Relaxed structures: Si2C3

In Si2C3, every Si atom was replaced by Ge or Sn. Each began in the structure of Si2C3, and the atoms and the lattice relaxed within its symmetry.

Si2C3 (R3m), unstable to distortion according to a learned potential, relaxed in LDA (CP2K):
{"group": "R3m", "cell": {"a": 2.78, "c": 40.846}, "sites": [["C", "3a", 0, 0, 0.0033], ["C", "3a", 0, 0, 0.2109], ["C", "3a", 0, 0, 0.3488], ["C", "3a", 0, 0, 0.3861], ["C", "3a", 0, 0, 0.6066], ["C", "3a", 0, 0, 0.7314], ["Si", "3a", 0, 0, 0.1653], ["Si", "3a", 0, 0, 0.5615], ["Si", "3a", 0, 0, 0.7788], ["Si", "3a", 0, 0, 0.9572]]}

Ge2C3 (R3m), relaxed in PBEsol (VASP):
{"group": "R3m", "cell": {"a": 2.885, "c": 45.933}, "sites": [["C", "3a", 0, 0, 0.0032], ["C", "3a", 0, 0, 0.2159], ["C", "3a", 0, 0, 0.3473], ["C", "3a", 0, 0, 0.3806], ["C", "3a", 0, 0, 0.6093], ["C", "3a", 0, 0, 0.7245], ["Ge", "3a", 0, 0, 0.1728], ["Ge", "3a", 0, 0, 0.5671], ["Ge", "3a", 0, 0, 0.7692], ["Ge", "3a", 0, 0, 0.9601]]}

Ge2C3 (R3m), relaxed in LDA (CP2K):
{"group": "R3m", "cell": {"a": 2.86, "c": 45.218}, "sites": [["C", "3a", 0, 0, 0.0029], ["C", "3a", 0, 0, 0.2162], ["C", "3a", 0, 0, 0.3471], ["C", "3a", 0, 0, 0.3808], ["C", "3a", 0, 0, 0.6092], ["C", "3a", 0, 0, 0.7247], ["Ge", "3a", 0, 0, 0.1729], ["Ge", "3a", 0, 0, 0.5668], ["Ge", "3a", 0, 0, 0.7696], ["Ge", "3a", 0, 0, 0.9597]]}

Sn2C3 (R3m), unstable to distortion according to a learned potential, relaxed in PBEsol (VASP):
{"group": "R3m", "cell": {"a": 3.116, "c": 49.926}, "sites": [["C", "3a", 0, 0, 0.0063], ["C", "3a", 0, 0, 0.2138], ["C", "3a", 0, 0, 0.3497], ["C", "3a", 0, 0, 0.3796], ["C", "3a", 0, 0, 0.6096], ["C", "3a", 0, 0, 0.7229], ["Sn", "3a", 0, 0, 0.1702], ["Sn", "3a", 0, 0, 0.5672], ["Sn", "3a", 0, 0, 0.7682], ["Sn", "3a", 0, 0, 0.9626]]}

Sn2C3 (R3m), unstable to distortion according to a learned potential, relaxed in LDA (CP2K):
{"group": "R3m", "cell": {"a": 3.09, "c": 49.341}, "sites": [["C", "3a", 0, 0, 0.2776], ["C", "3a", 0, 0, 0.39], ["C", "3a", 0, 0, 0.6209], ["C", "3a", 0, 0, 0.6511], ["C", "3a", 0, 0, 0.7847], ["C", "3a", 0, 0, 0.9946], ["Sn", "3a", 0, 0, 0.0381], ["Sn", "3a", 0, 0, 0.2325], ["Sn", "3a", 0, 0, 0.4325], ["Sn", "3a", 0, 0, 0.8281]]}

Ge2C3 (R3m), held on the lattice of Si2C3, relaxed in PBEsol (VASP):
{"group": "R3m", "cell": {"a": 2.804, "c": 41.213}, "sites": [["C", "3a", 0, 0, 0.0053], ["C", "3a", 0, 0, 0.2096], ["C", "3a", 0, 0, 0.3497], ["C", "3a", 0, 0, 0.3859], ["C", "3a", 0, 0, 0.607], ["C", "3a", 0, 0, 0.7298], ["Ge", "3a", 0, 0, 0.1639], ["Ge", "3a", 0, 0, 0.5621], ["Ge", "3a", 0, 0, 0.7774], ["Ge", "3a", 0, 0, 0.9594]]}

Ge2C3 (R3m), held on the lattice of Si2C3, relaxed in LDA (CP2K):
{"group": "R3m", "cell": {"a": 2.781, "c": 40.845}, "sites": [["C", "3a", 0, 0, 0.2701], ["C", "3a", 0, 0, 0.3929], ["C", "3a", 0, 0, 0.6142], ["C", "3a", 0, 0, 0.6507], ["C", "3a", 0, 0, 0.7898], ["C", "3a", 0, 0, 0.9952], ["Ge", "3a", 0, 0, 0.0411], ["Ge", "3a", 0, 0, 0.2226], ["Ge", "3a", 0, 0, 0.4379], ["Ge", "3a", 0, 0, 0.8355]]}
